Relaxed structures: Sn5Si

In Sn5Si, one Sn atom in 30 (site 4 of 5) was replaced by P or In. All runs used one cell of 36 atoms, in which the atoms and the lattice relaxed.

P substituting for Sn (site 4 of 5) in Sn5Si (P-3m1), 1 in 30, relaxed in PBEsol:
{"group": "P31m", "cell": {"a": 7.761, "c": 21.942}, "sites": [["P", "1a", 0, 0, 0.3466], ["Si", "3c", 0, 0.6649, 0.683], ["Si", "3c", 0, 0.6907, 0.3186], ["Sn", "1a", 0, 0, 0.4671], ["Sn", "1a", 0, 0, 0.8489], ["Sn", "1a", 0, 0, 0.9777], ["Sn", "2b", "1/3", "2/3", 0.3499], ["Sn", "2b", "1/3", "2/3", 0.4774], ["Sn", "2b", "1/3", "2/3", 0.8488], ["Sn", "2b", "1/3", "2/3", 0.9766], ["Sn", "3c", 0, 0.3286, 0.5204], ["Sn", "3c", 0, 0.3295, 0.6498], ["Sn", "3c", 0, 0.3349, 0.0248], ["Sn", "3c", 0, 0.338, 0.1531], ["Sn", "3c", 0, 0.6661, 0.8012], ["Sn", "3c", 0, 0.6734, 0.2005]]}

P substituting for Sn (site 4 of 5) in Sn5Si (P-3m1), 1 in 30, relaxed in r2SCAN:
{"group": "P31m", "cell": {"a": 7.801, "c": 21.978}, "sites": [["P", "1a", 0, 0, 0.6534], ["Si", "3c", 0, 0.3126, 0.6828], ["Si", "3c", 0, 0.3347, 0.316], ["Sn", "1a", 0, 0, 0.0219], ["Sn", "1a", 0, 0, 0.1511], ["Sn", "1a", 0, 0, 0.5323], ["Sn", "2b", "1/3", "2/3", 0.0229], ["Sn", "2b", "1/3", "2/3", 0.1512], ["Sn", "2b", "1/3", "2/3", 0.5219], ["Sn", "2b", "1/3", "2/3", 0.6494], ["Sn", "3c", 0, 0.3279, 0.801], ["Sn", "3c", 0, 0.3339, 0.1975], ["Sn", "3c", 0, 0.6632, 0.8476], ["Sn", "3c", 0, 0.6652, 0.9763], ["Sn", "3c", 0, 0.6704, 0.3496], ["Sn", "3c", 0, 0.6713, 0.4793]]}

In substituting for Sn (site 4 of 5) in Sn5Si (P-3m1), 1 in 30, relaxed in PBEsol:
{"group": "P31m", "cell": {"a": 7.804, "c": 21.932}, "sites": [["In", "1a", 0, 0, 0.6549], ["Si", "3c", 0, 0.3331, 0.3161], ["Si", "3c", 0, 0.3334, 0.6824], ["Sn", "1a", 0, 0, 0.0232], ["Sn", "1a", 0, 0, 0.1514], ["Sn", "1a", 0, 0, 0.5256], ["Sn", "2b", "1/3", "2/3", 0.0226], ["Sn", "2b", "1/3", "2/3", 0.1511], ["Sn", "2b", "1/3", "2/3", 0.5234], ["Sn", "2b", "1/3", "2/3", 0.6535], ["Sn", "3c", 0, 0.3335, 0.1974], ["Sn", "3c", 0, 0.3355, 0.801], ["Sn", "3c", 0, 0.6665, 0.3486], ["Sn", "3c", 0, 0.6672, 0.9763], ["Sn", "3c", 0, 0.6685, 0.8481], ["Sn", "3c", 0, 0.6689, 0.478]]}

In substituting for Sn (site 4 of 5) in Sn5Si (P-3m1), 1 in 30, relaxed in r2SCAN:
{"group": "P31m", "cell": {"a": 7.822, "c": 22.084}, "sites": [["In", "1a", 0, 0, 0.3465], ["Si", "3c", 0, 0.6661, 0.3161], ["Si", "3c", 0, 0.6669, 0.6848], ["Sn", "1a", 0, 0, 0.4752], ["Sn", "1a", 0, 0, 0.8489], ["Sn", "1a", 0, 0, 0.9767], ["Sn", "2b", "1/3", "2/3", 0.3473], ["Sn", "2b", "1/3", "2/3", 0.4769], ["Sn", "2b", "1/3", "2/3", 0.8492], ["Sn", "2b", "1/3", "2/3", 0.9772], ["Sn", "3c", 0, 0.3313, 0.5225], ["Sn", "3c", 0, 0.3317, 0.1512], ["Sn", "3c", 0, 0.3328, 0.0234], ["Sn", "3c", 0, 0.3337, 0.6514], ["Sn", "3c", 0, 0.6645, 0.1982], ["Sn", "3c", 0, 0.6665, 0.8029]]}
